Relaxed structures: Ga4Al4As7Sb

A uniaxial stress strained Ga4Al4As7Sb along [001]. Positive strain is tensile. Indices refer to the conventional cell of the ordered crystal (Pm). The atoms and the rest of the lattice relaxed, so that the only stress is the imposed one.

Ga4Al4As7Sb (Pm), -1% uniaxial strain along [001], relaxed in PBEsol (VASP):
{"group": "Pm", "cell": {"a": 7.032, "b": 4.061, "c": 13.289, "beta": 99.87}, "sites": [["Al", "1a", 0.5003, 0, 0.498], ["Al", "1a", 0.7505, 0, 0.2522], ["Al", "1b", 0.2489, 0.5, 0.2493], ["Al", "1b", 0.9978, 0.5, 0.4973], ["As", "1a", 0.0609, 0, 0.1903], ["As", "1a", 0.5646, 0, 0.6855], ["As", "1a", 0.8132, 0, 0.4385], ["As", "1b", 0.0581, 0.5, 0.6838], ["As", "1b", 0.3127, 0.5, 0.4379], ["As", "1b", 0.5663, 0.5, 0.1928], ["As", "1b", 0.8137, 0.5, 0.9382], ["Ga", "1a", 0.2467, 0, 0.7394], ["Ga", "1a", 0.9887, 0, 0.0032], ["Ga", "1b", 0.5161, 0.5, 0.0067], ["Ga", "1b", 0.7484, 0.5, 0.7497], ["Sb", "1a", 0.313, 0, 0.9371]]}

Ga4Al4As7Sb (Pm), -2% uniaxial strain along [001], relaxed in PBEsol (VASP):
{"group": "Pm", "cell": {"a": 7.05, "b": 4.066, "c": 13.155, "beta": 99.65}, "sites": [["Al", "1a", 0.5001, 0, 0.4975], ["Al", "1a", 0.7501, 0, 0.2519], ["Al", "1b", 0.2486, 0.5, 0.2489], ["Al", "1b", 0.9977, 0.5, 0.4968], ["As", "1a", 0.0611, 0, 0.1909], ["As", "1a", 0.5647, 0, 0.6858], ["As", "1a", 0.8137, 0, 0.4391], ["As", "1b", 0.0584, 0.5, 0.6842], ["As", "1b", 0.3131, 0.5, 0.4383], ["As", "1b", 0.5665, 0.5, 0.1934], ["As", "1b", 0.814, 0.5, 0.9384], ["Ga", "1a", 0.2464, 0, 0.7388], ["Ga", "1a", 0.9883, 0, 0.0029], ["Ga", "1b", 0.516, 0.5, 0.0063], ["Ga", "1b", 0.748, 0.5, 0.7491], ["Sb", "1a", 0.3133, 0, 0.9376]]}

Ga4Al4As7Sb (Pm), -3% uniaxial strain along [001], relaxed in PBEsol (VASP):
{"group": "Pm", "cell": {"a": 7.069, "b": 4.071, "c": 13.021, "beta": 99.46}, "sites": [["Al", "1a", 0.4999, 0, 0.4969], ["Al", "1a", 0.7498, 0, 0.2516], ["Al", "1b", 0.2483, 0.5, 0.2484], ["Al", "1b", 0.9976, 0.5, 0.4963], ["As", "1a", 0.0613, 0, 0.1914], ["As", "1a", 0.5648, 0, 0.6862], ["As", "1a", 0.8142, 0, 0.4398], ["As", "1b", 0.0587, 0.5, 0.6846], ["As", "1b", 0.3135, 0.5, 0.4388], ["As", "1b", 0.5668, 0.5, 0.1941], ["As", "1b", 0.8142, 0.5, 0.9387], ["Ga", "1a", 0.246, 0, 0.7383], ["Ga", "1a", 0.9879, 0, 0.0024], ["Ga", "1b", 0.5158, 0.5, 0.0058], ["Ga", "1b", 0.7476, 0.5, 0.7485], ["Sb", "1a", 0.3135, 0, 0.9382]]}

Ga4Al4As7Sb (Pm), -3% uniaxial strain along [001], other dimensions held, relaxed in PBEsol (VASP):
{"group": "Pm", "cell": {"a": 7.008, "b": 4.056, "c": 13.021, "beta": 99.79}, "sites": [["Al", "1a", 0.4999, 0, 0.4971], ["Al", "1a", 0.7499, 0, 0.2517], ["Al", "1b", 0.2484, 0.5, 0.2486], ["Al", "1b", 0.9976, 0.5, 0.4965], ["As", "1a", 0.0614, 0, 0.1912], ["As", "1a", 0.5649, 0, 0.6861], ["As", "1a", 0.814, 0, 0.4396], ["As", "1b", 0.0584, 0.5, 0.6845], ["As", "1b", 0.3134, 0.5, 0.4387], ["As", "1b", 0.5669, 0.5, 0.194], ["As", "1b", 0.8143, 0.5, 0.9385], ["Ga", "1a", 0.246, 0, 0.7383], ["Ga", "1a", 0.988, 0, 0.0026], ["Ga", "1b", 0.516, 0.5, 0.0061], ["Ga", "1b", 0.7476, 0.5, 0.7488], ["Sb", "1a", 0.3134, 0, 0.9378]]}
